Relaxed structures: Al2W2O7

Hydrostatic pressure was applied to Al2W2O7. The atoms and the lattice relaxed at each pressure.

Al2W2O7 (C2/m), unstable to distortion according to a learned potential, relaxed in r2SCAN+SOC (our DFT code):
{"group": "C2/m", "cell": {"a": 7.043, "b": 7.104, "c": 5.024, "beta": 103.79}, "sites": [["Al", "4g", 0, 0.3098, 0], ["O", "2c", 0, 0, 0.5], ["O", "4i", 0.0417, 0.5, 0.7719], ["O", "8j", 0.2014, 0.2399, 0.251], ["W", "4i", 0.2366, 0.5, 0.5096]]}

Al2W2O7 (C2/m), unstable to distortion according to a learned potential, relaxed in HSE03 (our DFT code):
{"group": "C2/m", "cell": {"a": 6.865, "b": 7.095, "c": 5.064, "beta": 103.17}, "sites": [["Al", "4g", 0, 0.307, 0], ["O", "2c", 0, 0, 0.5], ["O", "4i", 0.043, 0.5, 0.7772], ["O", "8j", 0.2046, 0.2416, 0.252], ["W", "4i", 0.2308, 0.5, 0.5085]]}

Al2W2O7 (C2/m), unstable to distortion according to a learned potential, relaxed in HSE06 (our DFT code) (doubtful: the cell's symmetry or starting geometry may have kept it from a lower structure):
{"group": "C2/m", "cell": {"a": 6.838, "b": 7.096, "c": 5.068, "beta": 103.05}, "sites": [["Al", "4g", 0, 0.3066, 0], ["O", "2c", 0, 0, 0.5], ["O", "4i", 0.0429, 0.5, 0.7778], ["O", "8j", 0.2051, 0.2416, 0.2517], ["W", "4i", 0.23, 0.5, 0.5084]]}

Al2W2O7 (C2/m), at 2.5 GPa, relaxed in r2SCAN (our DFT code):
{"group": "C2/m", "cell": {"a": 6.951, "b": 7.06, "c": 5.011, "beta": 103.13}, "sites": [["Al", "4g", 0, 0.307, 0], ["O", "2c", 0, 0, 0.5], ["O", "4i", 0.0425, 0.5, 0.7742], ["O", "8j", 0.2045, 0.2419, 0.2507], ["W", "4i", 0.2333, 0.5, 0.5076]]}

Al2W2O7 (C2/m), at 2.5 GPa, relaxed in PBEsol (VASP):
{"group": "C2/m", "cell": {"a": 6.76, "b": 7.013, "c": 5.044, "beta": 101.37}, "sites": [["Al", "4g", 0, 0.2977, 0], ["O", "2c", 0, 0, 0.5], ["O", "4i", 0.0434, 0.5, 0.7823], ["O", "8j", 0.2149, 0.2482, 0.2532], ["W", "4i", 0.2235, 0.5, 0.5037]]}

Al2W2O7 (C2/m), at 2.5 GPa, relaxed in r2SCAN+SOC (our DFT code):
{"group": "C2/m", "cell": {"a": 6.986, "b": 7.062, "c": 5.002, "beta": 103.27}, "sites": [["Al", "4g", 0, 0.3079, 0], ["O", "2c", 0, 0, 0.5], ["O", "4i", 0.0426, 0.5, 0.7732], ["O", "8j", 0.2036, 0.2418, 0.2508], ["W", "4i", 0.2348, 0.5, 0.508]]}

Al2W2O7 (C2/m), at 2.5 GPa, relaxed in HSE03 (our DFT code) (doubtful: the cell's symmetry or starting geometry may have kept it from a lower structure):
{"group": "C2/m", "cell": {"a": 6.786, "b": 7.057, "c": 5.057, "beta": 102.74}, "sites": [["Al", "4g", 0, 0.3047, 0], ["O", "2c", 0, 0, 0.5], ["O", "4i", 0.0434, 0.5, 0.7803], ["O", "8j", 0.2071, 0.2424, 0.2519], ["W", "4i", 0.2274, 0.5, 0.5074]]}

Al2W2O7 (C2/m), at 2.5 GPa, relaxed in HSE06 (our DFT code) (doubtful: it relaxed to a cell whose proportions differ from the given one's by over 8%):
{"group": "C2/m", "cell": {"a": 6.549, "b": 7.031, "c": 5.169, "beta": 102.76}, "sites": [["Al", "4g", 0, 0.2993, 0], ["O", "2c", 0, 0, 0.5], ["O", "4i", 0.0477, 0.5, 0.7973], ["O", "8j", 0.2113, 0.2429, 0.2564], ["W", "4i", 0.2098, 0.5, 0.5086]]}

Al2W2O7 (C2/m), at 5 GPa, relaxed in r2SCAN (our DFT code):
{"group": "C2/m", "cell": {"a": 6.878, "b": 7.023, "c": 5.002, "beta": 102.65}, "sites": [["Al", "4g", 0, 0.3047, 0], ["O", "2c", 0, 0, 0.5], ["O", "4i", 0.0429, 0.5, 0.7765], ["O", "8j", 0.2071, 0.2431, 0.2502], ["W", "4i", 0.2307, 0.5, 0.5065]]}

Al2W2O7 (C2/m), at 5 GPa, relaxed in PBEsol (VASP):
{"group": "C2/m", "cell": {"a": 6.681, "b": 6.972, "c": 5.041, "beta": 100.88}, "sites": [["Al", "4g", 0, 0.2948, 0], ["O", "2c", 0, 0, 0.5], ["O", "4i", 0.0437, 0.5, 0.7861], ["O", "8j", 0.2176, 0.2491, 0.2533], ["W", "4i", 0.2194, 0.5, 0.5023]]}

Al2W2O7 (C2/m), at 5 GPa, relaxed in r2SCAN+SOC (our DFT code):
{"group": "C2/m", "cell": {"a": 6.922, "b": 7.024, "c": 4.989, "beta": 102.82}, "sites": [["Al", "4g", 0, 0.3058, 0], ["O", "2c", 0, 0, 0.5], ["O", "4i", 0.0428, 0.5, 0.7748], ["O", "8j", 0.2059, 0.2429, 0.2502], ["W", "4i", 0.2327, 0.5, 0.5068]]}

Al2W2O7 (C2/m), at 5 GPa, relaxed in HSE03 (our DFT code) (doubtful: it relaxed to a cell whose proportions differ from the given one's by over 8%):
{"group": "C2/m", "cell": {"a": 6.539, "b": 6.994, "c": 5.136, "beta": 102.29}, "sites": [["Al", "4g", 0, 0.2981, 0], ["O", "2c", 0, 0, 0.5], ["O", "4i", 0.0481, 0.5, 0.797], ["O", "8j", 0.2129, 0.2446, 0.2557], ["W", "4i", 0.2099, 0.5, 0.5065]]}

Al2W2O7 (C2/m), at 5 GPa, relaxed in HSE06 (our DFT code) (doubtful: it relaxed to a cell whose proportions differ from the given one's by over 8%):
{"group": "C2/m", "cell": {"a": 6.526, "b": 6.99, "c": 5.139, "beta": 102.29}, "sites": [["Al", "4g", 0, 0.2978, 0], ["O", "2c", 0, 0, 0.5], ["O", "4i", 0.0484, 0.5, 0.7977], ["O", "8j", 0.2131, 0.2447, 0.2559], ["W", "4i", 0.2089, 0.5, 0.5064]]}

Al2W2O7 (C2/m), at 10 GPa, relaxed in r2SCAN (our DFT code):
{"group": "C2/m", "cell": {"a": 6.543, "b": 6.936, "c": 5.079, "beta": 101.47}, "sites": [["Al", "4g", 0, 0.2955, 0], ["O", "2c", 0, 0, 0.5], ["O", "4i", 0.0483, 0.5, 0.7965], ["O", "8j", 0.216, 0.2475, 0.2535], ["W", "4i", 0.2108, 0.5, 0.5031]]}

Al2W2O7 (C2/m), at 10 GPa, relaxed in PBEsol (VASP):
{"group": "C2/m", "cell": {"a": 6.588, "b": 6.894, "c": 5.012, "beta": 99.91}, "sites": [["Al", "4g", 0, 0.2897, 0], ["O", "2c", 0, 0, 0.5], ["O", "4i", 0.0431, 0.5, 0.7895], ["O", "8j", 0.2224, 0.2512, 0.2522], ["W", "4i", 0.2153, 0.5, 0.5001]]}

Al2W2O7 (C2/m), at 10 GPa, relaxed in r2SCAN+SOC (our DFT code):
{"group": "C2/m", "cell": {"a": 6.556, "b": 6.942, "c": 5.073, "beta": 101.5}, "sites": [["Al", "4g", 0, 0.2961, 0], ["O", "2c", 0, 0, 0.5], ["O", "4i", 0.0479, 0.5, 0.7953], ["O", "8j", 0.2157, 0.2472, 0.2531], ["W", "4i", 0.2122, 0.5, 0.5034]]}

Al2W2O7 (C2/m), at 10 GPa, relaxed in HSE03 (our DFT code):
{"group": "C2/m", "cell": {"a": 6.491, "b": 6.923, "c": 5.084, "beta": 101.47}, "sites": [["Al", "4g", 0, 0.2953, 0], ["O", "2c", 0, 0, 0.5], ["O", "4i", 0.0493, 0.5, 0.7982], ["O", "8j", 0.2161, 0.2475, 0.2548], ["W", "4i", 0.2082, 0.5, 0.5028]]}

Al2W2O7 (C2/m), at 10 GPa, relaxed in HSE06 (our DFT code) (doubtful: the cell's symmetry or starting geometry may have kept it from a lower structure):
{"group": "C2/m", "cell": {"a": 6.48, "b": 6.92, "c": 5.086, "beta": 101.44}, "sites": [["Al", "4g", 0, 0.295, 0], ["O", "2c", 0, 0, 0.5], ["O", "4i", 0.0495, 0.5, 0.7988], ["O", "8j", 0.2163, 0.2477, 0.2549], ["W", "4i", 0.2074, 0.5, 0.5027]]}
